Crystal record: PdPtCuAl (Fmmm)

PdPtCuAl was built from Pt2CuAl (P4/mmm) by relaxing it anew from a structure of space group Pmmm, then replacing 50% of the Pt by Pd in an ordered pattern.

The geometry is from r2SCAN (our DFT code, 500 eV cutoff) under symmetry constraints. Values from the hybrid HSE06 (our DFT code), PBEsol (our DFT code) and the machine-learned potential PET-OMAD-S follow a separate relaxation.

Computing times, on virtual CPUs of a shared Intel Xeon server
Method | k-points | One run
r2SCAN (our DFT code) | 9×9×9 | 98 s on 1 CPU
PBEsol (our DFT code) | 9×9×9 | 97 s on 1 CPU
r2SCAN+SOC (our DFT code) | 9×9×9 | 2.3 min on 2 CPUs
mBEEF (VASP) | 9×9×9 | not given
HSEsol (our DFT code) | 7×7×7 | 56 s on 6 CPUs
HSE06 (our DFT code) | 7×7×7 | 55 s on 6 CPUs
PET-OMAD-S | n/a | under 1 s on 1 CPU
One run is the wall time to compute the 8-atom cell from scratch, at fixed geometry with those k-points, plus any analysis of its bands, orbitals and charges, which differs between methods.

HSE06 tends to make a metal's bands too wide and its moments too large, so a GGA is often nearer to measurement. The density of states is a broadened average over interpolated bands, and can be 20% or more from the value at the Fermi level itself.

The crystal is orthorhombic (Fmmm). Its primitive cell in extended XYZ format, in Å:
8
Lattice="-2.8796 3.3321 0 -2.8796 -3.3321 0 2.8796 0 5.6921" pbc="T T T"
Al -1.44 -1.666 2.846
Al -1.44 1.666 2.846
Cu -1.44 -1.666 0
Cu -1.44 1.666 0
Pd 0 0 1.433
Pd -2.88 0 4.259
Pt -2.88 0 1.437
Pt 0 0 4.255

Property | r2SCAN | HSE06 | PBEsol | PET-OMAD-S
Formation energy (eV/atom) | −0.692 | −0.814 | −0.664 | −0.662
Volume per atom (Å³) | 13.65 | 13.71 | 13.50 | 13.50
Bulk modulus (GPa) | 195 | 184 | 201 | 185
Density of states within 0.4 eV of E_F (states/eV per atom) | 0.25 | 0.20 | 0.26 | n/a
Shear modulus (GPa) | 66 | 67 | 73 | 69
Debye temperature from elasticity (K) | 330 | 331 | 346 | 336

It has no band gap in r2SCAN. It has none in HSEsol or HSE06 either. The force field EAM has no result, as it relaxes the crystal to another structure.

At 0 K, PBEsol finds no imaginary vibration at the zone centre. Its r2SCAN energy of mixing from Pt2CuAl and Pd2CuAl in the Pmmm structure is −15 meV/atom.